Relaxed structures: SnSi5Ge6

In SnSi5Ge6, one Si atom in 15 (site 3 of 5) was replaced by B or Ga. All runs used one cell of 36 atoms, in which the atoms and the lattice relaxed.

SnSi5Ge6 (P3m1), relaxed in PBE (GPAW):
{"group": "P3m1", "cell": {"a": 4.036, "c": 19.797}, "sites": [["Ge", "1a", 0, 0, 0.3869], ["Ge", "1a", 0, 0, 0.8728], ["Ge", "1b", "1/3", "2/3", 0.035], ["Ge", "1b", "1/3", "2/3", 0.5483], ["Ge", "1c", "2/3", "1/3", 0.1973], ["Ge", "1c", "2/3", "1/3", 0.7107], ["Si", "1a", 0, 0, 0.5086], ["Si", "1a", 0, 0, 0.9956], ["Si", "1b", "1/3", "2/3", 0.1579], ["Si", "1b", "1/3", "2/3", 0.6712], ["Si", "1c", "2/3", "1/3", 0.8335], ["Sn", "1c", "2/3", "1/3", 0.3322]]}

B substituting for Si (site 3 of 5) in SnSi5Ge6 (P3m1), 1 in 15, relaxed in PBE (GPAW):
{"group": "P31m", "cell": {"a": 6.91, "c": 19.737}, "sites": [["B", "1a", 0, 0, 0.5111], ["Ge", "1a", 0, 0, 0.404], ["Ge", "1a", 0, 0, 0.8712], ["Ge", "2b", "1/3", "2/3", 0.3898], ["Ge", "2b", "1/3", "2/3", 0.8719], ["Ge", "3c", 0, 0.3013, 0.544], ["Ge", "3c", 0, 0.3337, 0.0353], ["Ge", "3c", 0, 0.6653, 0.708], ["Ge", "3c", 0, 0.6685, 0.1991], ["Si", "1a", 0, 0, 0.9947], ["Si", "2b", "1/3", "2/3", 0.5114], ["Si", "2b", "1/3", "2/3", 0.9948], ["Si", "3c", 0, 0.3305, 0.6673], ["Si", "3c", 0, 0.3341, 0.1586], ["Si", "3c", 0, 0.6655, 0.8312], ["Sn", "3c", 0, 0.678, 0.3342]]}

Ga substituting for Si (site 3 of 5) in SnSi5Ge6 (P3m1), 1 in 15, relaxed in PBE (GPAW):
{"group": "P31m", "cell": {"a": 6.983, "c": 19.891}, "sites": [["Ga", "1a", 0, 0, 0.512], ["Ge", "1a", 0, 0, 0.3883], ["Ge", "1a", 0, 0, 0.8731], ["Ge", "2b", "1/3", "2/3", 0.3891], ["Ge", "2b", "1/3", "2/3", 0.8724], ["Ge", "3c", 0, 0.3332, 0.0344], ["Ge", "3c", 0, 0.3384, 0.5489], ["Ge", "3c", 0, 0.6654, 0.1962], ["Ge", "3c", 0, 0.6682, 0.7109], ["Si", "1a", 0, 0, 0.9951], ["Si", "2b", "1/3", "2/3", 0.5111], ["Si", "2b", "1/3", "2/3", 0.9949], ["Si", "3c", 0, 0.3327, 0.1568], ["Si", "3c", 0, 0.3362, 0.6712], ["Si", "3c", 0, 0.6676, 0.8332], ["Sn", "3c", 0, 0.668, 0.3306]]}
